Relaxed structures: Ni2SiO4

The amount of Ga in Ni2SiO4 was varied, by putting it in place of one Si atom in cells of 56 and 28 atoms. In each cell the atoms and the lattice relaxed.

Ga substituting for Si in Ni2SiO4 (Fd-3m), 12.5% Ga, spin-polarized, relaxed in PBEsol (VASP):
{"group": "P-43m", "cell": {"a": 8.042}, "sites": [["Ga", "1a", 0, 0, 0], ["Ni", "4e", 0.3755, 0.3755, 0.3755], ["Ni", "12i", 0.126, 0.126, 0.3769], ["O", "4e", 0.1343, 0.1343, 0.1343], ["O", "4e", 0.3693, 0.3693, 0.6307], ["O", "12i", 0.1208, 0.3812, 0.3812], ["O", "12i", 0.1295, 0.1295, 0.6313], ["Si", "3c", 0, 0.5, 0.5], ["Si", "4e", 0.2495, 0.2495, 0.7505]]}

Ga substituting for Si in Ni2SiO4 (Fd-3m), 25% Ga, spin-polarized, relaxed in PBEsol (VASP):
{"group": "P-4m2", "cell": {"a": 5.682, "c": 8.113}, "sites": [["Ga", "1a", 0, 0, 0], ["Ni", "4j", 0, 0.251, 0.6222], ["Ni", "4k", 0.2514, 0.5, 0.8719], ["O", "4j", 0, 0.2606, 0.3673], ["O", "4j", 0, 0.2662, 0.8646], ["O", "4k", 0.2399, 0.5, 0.1285], ["O", "4k", 0.2608, 0.5, 0.6176], ["Si", "1c", 0.5, 0.5, 0.5], ["Si", "2g", 0, 0.5, 0.249]]}
